Computed properties of Zr8Au4ZnHg3 (Immm)

Zr8Au4ZnHg3 was derived from Zr2AuZn (I4/mmm) by replacing 75% of the Zn by Hg in an ordered pattern.

PBEsol: plane-wave DFT (VASP), gave the structure
PET-OMAD-S: machine-learned potential, relaxed for itself

Computing times, on virtual CPUs of a shared Intel Xeon server
Method | k-points | One run
PBEsol (VASP) | 8×8×8 | 3.5 min on 12 CPUs
PET-OMAD-S | n/a | under 1 s on 1 CPU
One run is the wall time to compute the 16-atom cell from scratch, at fixed geometry with those k-points, plus any analysis of its bands, orbitals and charges, which differs between methods.

The density of states is a broadened average over interpolated bands, and can be 20% or more from the value at the Fermi level itself. The k-mesh alone can make changes of about 3% in the density of states, so its trend here is hardly resolved.

The crystal is orthorhombic, Immm (No. 71), with a = 6.109 Å, b = 8.359 Å, c = 12.121 Å. Its sites are Hg 4j (1/2, 0, 0.2456), 2a (0, 0, 0); Zn 2c (0, 0, 1/2); Zr 16o (0.252, 0.255, 0.1238); Au 4i (0, 0, 0.2530), 2d (0, 1/2, 0), 2b (1/2, 0, 0).

Property | Method and value
Formation energy (eV/atom) | PBEsol gives −0.412, PET-OMAD-S gives −0.414
Volume per atom (Å³) | PBEsol gives 19.34, PET-OMAD-S gives 19.32
Bulk modulus (GPa) | PET-OMAD-S gives 118
Density of states within 0.4 eV of E_F (states/eV per atom) | PBEsol gives 0.94

It has no band gap in PBEsol, and the states at the Fermi level are mainly Zr d.

At 0 K, PET-OMAD-S finds no imaginary vibration in a supercell of 32 atoms.